Tetragonal YRu2GaSi from first principles

This crystal was modelled from YRu2GeSi (I4mm) by replacing Ge by Ga.

Method
r2SCAN: meta-GGA DFT (our DFT code), gave the structure
PBEsol: plane-wave DFT (our DFT code), relaxed for itself

Computing times, on virtual CPUs of a shared AMD EPYC server
Method | k-points | One run
r2SCAN (our DFT code) | 9×9×9 | 62 s on 1 CPU
PBEsol (our DFT code) | 9×9×9 | 38 s on 1 CPU
MN15-L (VASP) | 9×9×9 | not given
MS2 (GPAW) | 9×9×9 | not given
HSE06 (our DFT code) | 7×7×7 | 1.7 min on 2 CPUs
One run is the wall time to compute the 5-atom cell from scratch, at fixed geometry with those k-points, plus any analysis of its bands, orbitals and charges, which differs between methods.

The plasma energy is the unscreened one, from the bands' slopes on the Fermi surface, which was sampled on a fine grid of its own, and not on the k-mesh. It is not the plasmon's energy, which is shifted by transitions between bands. Among metals that have been measured, Drude fits to optical data mostly come within 10% of such values for simple and noble metals. They are up to about 40% lower for transition metals and their compounds, and lower still for strongly correlated ones. The mean over directions is a root mean square, and can be far from the value in any one direction: here the values in the basal plane and along c differ by a factor of up to 2.2. The resistivity is only the part that phonons cause in a perfect, ordered crystal, by the Boltzmann equation with harmonic phonons and no thermal expansion. In tests, half of 74 compounds measured 1.1 to 2 times r2SCAN's value, or 1.2 to 2.1 times PBEsol's, in part from their defects. A quarter measured more, carbides often several times as much, and a few about a third less than was computed. The mean over directions is the inverse of the mean conductivity, and is near a polycrystal's value.

Structure
The crystal is tetragonal, I4mm (No. 107), with a = 4.263 Å, c = 9.469 Å. Its sites are Si 2a (0, 0, 0.358); Ga 2a (0, 0, 0.627); Y 2a (0, 0, 0.002); Ru 4b (0, 1/2, 0.257).

Stability
At 0 K, r2SCAN finds no imaginary vibration in a supercell of 320 atoms.

Properties
Method | Formation energy (eV/atom) | Volume per atom (Å³) | Resistivity from phonons at 300 K (mean over directions), in μΩ cm | Drude plasma energy (mean over directions), in eV
r2SCAN | −0.734 | 17.20 | 42.8 | 2.30
PBEsol | −0.667 | 16.88 | 45.9 | 2.69

It has no band gap in r2SCAN. It has none in HSE06 either.